Relaxed structures: HgBr2

In a sheet of HgBr2, every Hg atom was replaced by Mg or Cd. Each began in the structure of HgBr2, and the atoms and the in-plane lattice relaxed within its symmetry.

A sheet of HgBr2, relaxed in LDA (Quantum ESPRESSO):
3
Lattice="3.9992 0 0 0 3.9992 0 0 0 16.3349" pbc="T T F"
Br 0 2 6.495
Hg 2 2 8.167
Br 2 0 9.84

A sheet of HgBr2, relaxed in TPSS (VASP):
3
Lattice="4.2863 0 0 0 4.2863 0 0 0 16.3349" pbc="T T F"
Br 0 2.143 6.543
Hg 2.143 2.143 8.167
Br 2.143 0 9.792

A sheet of MgBr2, relaxed in r2SCAN (VASP):
3
Lattice="4.0278 0 0 0 4.0278 0 0 0 15.9366" pbc="T T F"
Br 0 2.014 6.473
Mg 2.014 2.014 7.968
Br 2.014 0 9.464

A sheet of MgBr2, relaxed in PBEsol (ABINIT):
3
Lattice="3.9957 0 0 0 3.9957 0 0 0 15.9366" pbc="T T F"
Br 0 1.998 6.449
Mg 1.998 1.998 7.968
Br 1.998 0 9.488

A sheet of MgBr2, relaxed in LDA (Quantum ESPRESSO):
3
Lattice="3.9061 0 0 0 3.9061 0 0 0 15.9366" pbc="T T F"
Br 0 1.953 6.443
Mg 1.953 1.953 7.968
Br 1.953 0 9.494

A sheet of MgBr2, relaxed in TPSS (VASP):
3
Lattice="4.0898 0 0 0 4.0898 0 0 0 15.9366" pbc="T T F"
Br 0 2.045 6.474
Mg 2.045 2.045 7.968
Br 2.045 0 9.463

A sheet of CdBr2, relaxed in r2SCAN (VASP):
3
Lattice="4.1318 0 0 0 4.1318 0 0 0 16.2249" pbc="T T F"
Br 0 2.066 6.491
Cd 2.066 2.066 8.112
Br 2.066 0 9.734

A sheet of CdBr2, relaxed in PBEsol (ABINIT):
3
Lattice="4.0883 0 0 0 4.0883 0 0 0 16.2249" pbc="T T F"
Br 0 2.044 6.501
Cd 2.044 2.044 8.112
Br 2.044 0 9.723

A sheet of CdBr2, relaxed in LDA (Quantum ESPRESSO):
3
Lattice="3.9584 0 0 0 3.9584 0 0 0 16.2249" pbc="T T F"
Br 0 1.979 6.47
Cd 1.979 1.979 8.112
Br 1.979 0 9.755

A sheet of CdBr2, relaxed in TPSS (VASP):
3
Lattice="4.2434 0 0 0 4.2434 0 0 0 16.2249" pbc="T T F"
Br 0 2.122 6.521
Cd 2.122 2.122 8.112
Br 2.122 0 9.704

A sheet of CdBr2, held on the lattice of HgBr2, relaxed in r2SCAN (VASP):
3
Lattice="4.1505 0 0 0 4.1505 0 0 0 16.3349" pbc="T T F"
Br 0 2.075 6.556
Cd 2.075 2.075 8.167
Br 2.075 0 9.779

A sheet of CdBr2, held on the lattice of HgBr2, relaxed in PBEsol (ABINIT):
3
Lattice="4.1147 0 0 0 4.1147 0 0 0 16.3349" pbc="T T F"
Br 0 2.057 6.569
Cd 2.057 2.057 8.167
Br 2.057 0 9.766

A sheet of CdBr2, held on the lattice of HgBr2, relaxed in LDA (Quantum ESPRESSO):
3
Lattice="3.9958 0 0 0 3.9958 0 0 0 16.3349" pbc="T T F"
Br 0 1.998 6.544
Cd 1.998 1.998 8.167
Br 1.998 0 9.791

A sheet of CdBr2, held on the lattice of HgBr2, relaxed in TPSS (VASP):
3
Lattice="4.2866 0 0 0 4.2866 0 0 0 16.3349" pbc="T T F"
Br 0 2.143 6.598
Cd 2.143 2.143 8.167
Br 2.143 0 9.737
